Relaxed structures: CsAlBr4

Films of CsAlBr4 with (001) faces were cut to different thicknesses. Each has the bulk's composition, and bare surfaces. The in-plane lattice was held at the bulk's, and all atoms relaxed.

CsAlBr4 (Pnma), relaxed in PBE (GPAW):
{"group": "Pnma", "cell": {"a": 12.632, "b": 7.697, "c": 10.305}, "sites": [["Al", "4c", 0.0699, 0.25, 0.6967], ["Br", "4c", 0.0948, 0.75, 0.4022], ["Br", "4c", 0.2092, 0.25, 0.5489], ["Br", "8d", 0.0859, 0.005, 0.8301], ["Cs", "4c", 0.1805, 0.25, 0.1674]]}

The (001) surface of CsAlBr4 (Pnma), 5.1 Å film, relaxed in PBE (GPAW):
12
Lattice="12.6272 0 0 0 7.6981 0 0 0 17.1231" pbc="T T F"
Br 1.042 5.774 6.845
Br 9.814 5.774 6.794
Br 5.395 3.865 7.635
Br 5.395 7.682 7.635
Al 11.725 5.774 8.114
Cs 8.558 1.925 8.541
Cs 2.245 1.925 8.582
Al 5.411 5.774 9.009
Br 11.708 3.865 9.488
Br 11.708 7.682 9.488
Br 3.501 5.774 10.329
Br 7.356 5.774 10.278

The (001) surface of CsAlBr4 (Pnma), 10.3 Å film, relaxed in PBE (GPAW):
24
Lattice="12.6272 0 0 0 7.6981 0 0 0 22.2724" pbc="T T F"
Br 9.76 5.774 6.556
Br 0.996 5.774 6.857
Br 5.186 3.856 7.559
Br 5.186 7.691 7.559
Al 11.604 5.774 7.963
Cs 8.377 1.925 8.269
Al 5.319 5.774 8.879
Br 11.476 3.894 9.387
Br 11.476 7.653 9.387
Cs 2.251 1.925 9.468
Br 7.316 5.774 10.087
Br 3.491 5.774 10.344
Br 9.136 1.925 11.928
Br 5.312 1.925 12.185
Cs 10.376 5.774 12.805
Br 1.151 0.045 12.885
Br 1.151 3.804 12.885
Al 7.308 1.925 13.393
Cs 4.25 5.774 14.003
Al 1.023 1.925 14.31
Br 7.441 0.007 14.714
Br 7.441 3.842 14.714
Br 11.631 1.925 15.416
Br 2.867 1.925 15.716

The (001) surface of CsAlBr4 (Pnma), 15.4 Å film, relaxed in PBE (GPAW):
36
Lattice="12.6272 0 0 0 7.6981 0 0 0 27.4218" pbc="T T F"
Br 9.922 5.774 6.43
Br 1.14 5.774 6.995
Br 5.108 3.869 7.686
Br 5.108 7.678 7.686
Al 11.665 5.774 7.945
Cs 8.279 1.925 8.47
Al 5.342 5.774 9.016
Cs 2.188 1.925 9.363
Br 11.464 3.895 9.364
Br 11.464 7.652 9.364
Br 7.477 5.774 9.974
Br 3.679 5.774 10.653
Br 5.717 1.925 11.579
Br 9.485 1.925 12.112
Cs 10.28 5.774 12.785
Br 0.989 0.034 12.884
Br 0.989 3.815 12.884
Al 7.397 1.925 13.17
Al 1.083 1.925 14.252
Br 7.303 0.034 14.538
Br 7.303 3.815 14.538
Cs 3.967 5.774 14.637
Br 3.171 1.925 15.31
Br 12.03 1.925 15.843
Br 9.993 5.774 16.769
Br 1.164 5.774 17.448
Cs 8.502 1.925 18.058
Br 5.15 3.895 18.058
Br 5.15 7.652 18.058
Al 11.656 5.774 18.406
Cs 1.965 1.925 18.952
Al 5.352 5.774 19.477
Br 11.421 3.869 19.736
Br 11.421 7.678 19.736
Br 7.453 5.774 20.427
Br 3.609 5.774 20.992
